Crystal record: MnB2SiO6 (R-3)

MnB2SiO6 was built from NiB2SiO6 (R-3) by replacing Ni by Pd, then replacing Pd by Mn.

How was it computed?
Structure relaxed by r2SCAN in the program VASP. Also run on that structure: the hybrid HSE06 (VASP). Relaxed separately: PBEsol (VASP).

Computing times, on virtual CPUs of a shared Intel Xeon server
Method | k-points | One run
r2SCAN (VASP) | 9×9×9 | not given
PBEsol (VASP) | 9×9×9 | not given
MS-PBEl (VASP) | 9×9×9 | not given
HSE06 (VASP) | 5×5×5 | not given
RPA@r2SCAN (VASP) | n/a | not given
PBEsol+DMFT (w2dynamics) | 10×10×10 | 11 min on 8 CPUs
One run is the wall time to compute the 10-atom cell from scratch, at fixed geometry with those k-points, plus any analysis of its bands, orbitals and charges, which differs between methods. The RPA's time for a cell covers about twenty starts of its program, on the primitive cell and several k-meshes, which count as one run. DMFT's k-points and times are for primitive cells, which can have fewer atoms, and one run covers its bands and all the iterations of its loop.

The formation energy's elemental references include antiferromagnetic fcc Mn. Bulk MnB2SiO6 was computed with parallel spins. At its relaxed geometry under PBEsol, one antiparallel start ends within 15 meV per magnetic atom, so the true order is left open.

Where are the atoms?
The crystal is trigonal (R-3). Its primitive cell in extended XYZ format, in Å:
10
Lattice="2.2731 1.3124 4.8297 -2.2731 1.3124 4.8297 0 -2.6248 4.8297" pbc="T T T"
B 0 0 11.069
B 0 0 3.421
O -0.528 1.353 6.199
O 0.528 -1.353 8.29
O 1.436 -0.22 6.199
O -1.436 0.22 8.29
O -0.908 -1.134 6.199
O 0.908 1.134 8.29
Si 0 0 7.245
Mn 0 0 0

Mn has 6 O at 2.22 Å; Si has 6 O at 1.79 Å; B has 3 O at 1.38 Å.

What is known of its stability?
At 0 K, the machine-learned potential PET-OMat-S finds no imaginary vibration in a supercell of 80 atoms. The RPA's numerical error is about 5 meV per atom in a crystal with a clear gap and 15 in one without (40 in a magnetic metal), or at times three times that, so it doesn't resolve smaller differences. Its formation energies count from magnetic elements whose own energies can be 0.1 to 0.2 eV per atom off. In RPA@r2SCAN (VASP), at the r2SCAN geometry, this crystal's formation energy from the elements is −2.627 eV/atom.

What does the calculation predict?
Property | r2SCAN | HSE06 | PBEsol
Band gap (eV) | 3.81 | 6.07 | 2.33
Formation energy (eV/atom) | −2.584 | n/a | −2.344
Spin moment per atom (μB) | 0.50 | 0.50 | 0.50
Volume per atom (Å³) | 8.64 | n/a | 8.61
Harmonic-mean electron mass (m_e) | 2.722 | n/a | 2.823

In r2SCAN the valence edge is mainly Mn d and O p; the conduction edge is mainly Mn d. Dynamical mean-field theory (PBEsol+DMFT in w2dynamics; U = 6.8 eV and J = 0.76 eV on Mn d; a static U of 8 eV on O p) describes the paramagnet at 600 K. Such results depend on U and J, and a gap is typically 0.6 eV off. The paramagnet is an insulator, whose states are 72% Mn d just below the gap and 15% just above. It has a gap of about 5.8 eV and unscreened d moments of up to 4.9 μB.